Relaxed structures: BaPd2Ge

Films of BaPd2Ge with (11-20) faces were cut to different thicknesses. Each has the bulk's composition, and bare surfaces. Indices refer to the conventional cell of the ordered crystal (P63/mmc). The in-plane lattice was held at the bulk's, and all atoms relaxed.

BaPd2Ge (P63/mmc), relaxed in PBEsol:
{"group": "P6_3/mmc", "cell": {"a": 4.356, "c": 11.112}, "sites": [["Ba", "2c", "1/3", "2/3", 0.25], ["Ge", "2a", 0, 0, 0], ["Pd", "4f", "1/3", "2/3", 0.5455]]}

The (11-20) surface of BaPd2Ge (P63/mmc), 4.4 Å film, relaxed in r2SCAN:
16
Lattice="11.2645 0 0 0 7.613 0 0 0 15.1877" pbc="T T F"
Pd 0.532 1.314 6.446
Pd 5.101 1.314 6.446
Ba 8.448 1.346 6.424
Ba 2.816 6.267 6.424
Pd 6.164 6.299 6.446
Pd 10.733 6.299 6.446
Ge 0 3.806 6.767
Ge 5.632 3.806 6.767
Ge 0 0 8.421
Ge 5.632 0 8.421
Pd 6.164 2.492 8.742
Pd 10.733 2.492 8.742
Pd 0.532 5.121 8.742
Pd 5.101 5.121 8.742
Ba 2.816 2.461 8.764
Ba 8.448 5.152 8.764

The (11-20) surface of BaPd2Ge (P63/mmc), 4.4 Å film, relaxed in PBEsol:
16
Lattice="11.1128 0 0 0 7.5458 0 0 0 15.1877" pbc="T T F"
Pd 0.532 1.299 6.458
Pd 5.024 1.299 6.458
Ba 8.335 1.301 6.457
Ba 2.778 6.244 6.457
Pd 6.089 6.247 6.458
Pd 10.58 6.247 6.458
Ge 0 3.773 6.744
Ge 5.556 3.773 6.744
Ge 0 0 8.444
Ge 5.556 0 8.444
Ba 2.778 2.472 8.73
Pd 6.089 2.474 8.73
Pd 10.58 2.474 8.73
Pd 0.532 5.071 8.73
Pd 5.024 5.071 8.73
Ba 8.335 5.074 8.73

The (11-20) surface of BaPd2Ge (P63/mmc), 6.6 Å film, relaxed in r2SCAN:
24
Lattice="11.2645 0 0 0 7.613 0 0 0 17.3754" pbc="T T F"
Ba 8.448 1.291 6.259
Ba 2.816 6.322 6.259
Pd 0.397 1.323 6.626
Pd 5.235 1.323 6.626
Ge 0 3.806 6.61
Ge 5.632 3.806 6.61
Pd 6.029 6.29 6.626
Pd 10.867 6.29 6.626
Ge 0 0 8.688
Ge 5.632 0 8.688
Ba 2.816 2.462 8.688
Pd 6.387 2.618 8.688
Pd 10.51 2.618 8.688
Pd 0.755 4.995 8.688
Pd 4.878 4.995 8.688
Ba 8.448 5.151 8.688
Pd 0.397 1.323 10.749
Pd 5.235 1.323 10.749
Pd 6.029 6.29 10.749
Pd 10.867 6.29 10.749
Ge 0 3.806 10.765
Ge 5.632 3.806 10.765
Ba 8.448 1.291 11.116
Ba 2.816 6.322 11.116

The (11-20) surface of BaPd2Ge (P63/mmc), 6.6 Å film, relaxed in PBEsol:
24
Lattice="11.1128 0 0 0 7.5458 0 0 0 17.3754" pbc="T T F"
Ba 8.335 1.23 6.292
Ba 2.778 6.316 6.292
Pd 0.393 1.313 6.631
Pd 5.163 1.313 6.631
Ge 0 3.773 6.621
Ge 5.556 3.773 6.621
Pd 5.95 6.232 6.631
Pd 10.719 6.232 6.631
Ge 0 0 8.688
Ge 5.556 0 8.688
Ba 2.778 2.446 8.688
Pd 6.325 2.592 8.688
Pd 10.344 2.592 8.688
Pd 0.768 4.954 8.688
Pd 4.788 4.954 8.688
Ba 8.335 5.099 8.688
Pd 0.393 1.313 10.744
Pd 5.163 1.313 10.744
Pd 5.95 6.232 10.744
Pd 10.719 6.232 10.744
Ge 0 3.773 10.754
Ge 5.556 3.773 10.754
Ba 8.335 1.23 11.083
Ba 2.778 6.316 11.083

The (11-20) surface of BaPd2Ge (P63/mmc), 8.8 Å film, relaxed in r2SCAN:
32
Lattice="11.2645 0 0 0 7.613 0 0 0 19.5631" pbc="T T F"
Ba 8.448 1.272 6.223
Ba 2.816 6.341 6.223
Pd 0.359 1.324 6.59
Pd 5.273 1.324 6.59
Pd 5.991 6.289 6.59
Pd 10.906 6.289 6.59
Ge 0 3.806 6.658
Ge 5.632 3.806 6.658
Ba 2.816 2.489 8.534
Ba 8.448 5.124 8.534
Ge 0 0 8.687
Ge 5.632 0 8.687
Pd 6.257 2.563 8.773
Pd 10.64 2.563 8.773
Pd 0.625 5.05 8.773
Pd 5.007 5.05 8.773
Pd 0.625 1.244 10.79
Pd 5.007 1.244 10.79
Pd 6.257 6.369 10.79
Pd 10.64 6.369 10.79
Ge 0 3.806 10.876
Ge 5.632 3.806 10.876
Ba 8.448 1.318 11.029
Ba 2.816 6.295 11.029
Ge 0 0 12.905
Ge 5.632 0 12.905
Pd 5.991 2.483 12.973
Pd 10.906 2.483 12.973
Pd 0.359 5.13 12.973
Pd 5.273 5.13 12.973
Ba 2.816 2.534 13.34
Ba 8.448 5.079 13.34

The (11-20) surface of BaPd2Ge (P63/mmc), 8.8 Å film, relaxed in PBEsol:
32
Lattice="11.1128 0 0 0 7.5458 0 0 0 19.5631" pbc="T T F"
Ba 8.335 1.222 6.303
Ba 2.778 6.323 6.303
Pd 0.363 1.312 6.606
Pd 5.193 1.312 6.606
Pd 5.92 6.234 6.606
Pd 10.749 6.234 6.606
Ge 0 3.773 6.678
Ge 5.556 3.773 6.678
Ba 2.778 2.471 8.546
Ba 8.335 5.075 8.546
Ge 0 0 8.699
Ge 5.556 0 8.699
Pd 6.191 2.536 8.779
Pd 10.479 2.536 8.779
Pd 0.634 5.009 8.779
Pd 4.922 5.009 8.779
Pd 0.634 1.237 10.784
Pd 4.922 1.237 10.784
Pd 6.191 6.309 10.784
Pd 10.479 6.309 10.784
Ge 0 3.773 10.864
Ge 5.556 3.773 10.864
Ba 8.335 1.302 11.017
Ba 2.778 6.244 11.017
Ge 0 0 12.885
Ge 5.556 0 12.885
Pd 5.92 2.461 12.957
Pd 10.749 2.461 12.957
Pd 0.363 5.085 12.957
Pd 5.193 5.085 12.957
Ba 2.778 2.55 13.26
Ba 8.335 4.995 13.26

The (11-20) surface of BaPd2Ge (P63/mmc), 10.9 Å film, relaxed in r2SCAN:
40
Lattice="11.2645 0 0 0 7.613 0 0 0 21.7508" pbc="T T F"
Ba 8.448 1.317 6.251
Ba 2.816 6.296 6.251
Pd 0.417 1.315 6.56
Pd 5.215 1.315 6.56
Pd 6.049 6.298 6.56
Pd 10.847 6.298 6.56
Ge 0 3.806 6.68
Ge 5.632 3.806 6.68
Ge 0 0 8.65
Ge 5.632 0 8.65
Ba 2.816 2.492 8.568
Ba 8.448 5.121 8.568
Pd 6.196 2.543 8.775
Pd 10.701 2.543 8.775
Pd 0.564 5.07 8.775
Pd 5.069 5.07 8.775
Pd 0.554 1.241 10.875
Pd 5.078 1.241 10.875
Ba 8.448 1.264 10.875
Ge 0 3.806 10.875
Ge 5.632 3.806 10.875
Ba 2.816 6.349 10.875
Pd 6.186 6.372 10.875
Pd 10.711 6.372 10.875
Pd 6.196 2.543 12.976
Pd 10.701 2.543 12.976
Pd 0.564 5.07 12.976
Pd 5.069 5.07 12.976
Ge 0 0 13.101
Ge 5.632 0 13.101
Ba 2.816 2.492 13.183
Ba 8.448 5.121 13.183
Ge 0 3.806 15.07
Ge 5.632 3.806 15.07
Pd 0.417 1.315 15.191
Pd 5.215 1.315 15.191
Pd 6.049 6.298 15.191
Pd 10.847 6.298 15.191
Ba 8.448 1.317 15.5
Ba 2.816 6.296 15.5

The (11-20) surface of BaPd2Ge (P63/mmc), 10.9 Å film, relaxed in PBEsol:
40
Lattice="11.1128 0 0 0 7.5458 0 0 0 21.7508" pbc="T T F"
Ba 8.335 1.255 6.325
Ba 2.778 6.291 6.325
Pd 0.411 1.306 6.593
Pd 5.145 1.306 6.593
Pd 5.967 6.24 6.593
Pd 10.702 6.24 6.593
Ge 0 3.773 6.7
Ge 5.556 3.773 6.7
Ba 2.778 2.48 8.591
Ba 8.335 5.065 8.591
Ge 0 0 8.682
Ge 5.556 0 8.682
Pd 6.132 2.521 8.79
Pd 10.537 2.521 8.79
Pd 0.575 5.025 8.79
Pd 4.981 5.025 8.79
Pd 0.562 1.234 10.875
Pd 4.995 1.234 10.875
Ba 8.335 1.252 10.875
Ge 0 3.773 10.875
Ge 5.556 3.773 10.875
Ba 2.778 6.294 10.875
Pd 6.118 6.311 10.875
Pd 10.551 6.311 10.875
Pd 6.132 2.521 12.961
Pd 10.537 2.521 12.961
Pd 0.575 5.025 12.961
Pd 4.981 5.025 12.961
Ge 0 0 13.069
Ge 5.556 0 13.069
Ba 2.778 2.48 13.16
Ba 8.335 5.065 13.16
Ge 0 3.773 15.051
Ge 5.556 3.773 15.051
Pd 0.411 1.306 15.158
Pd 5.145 1.306 15.158
Pd 5.967 6.24 15.158
Pd 10.702 6.24 15.158
Ba 8.335 1.255 15.426
Ba 2.778 6.291 15.426
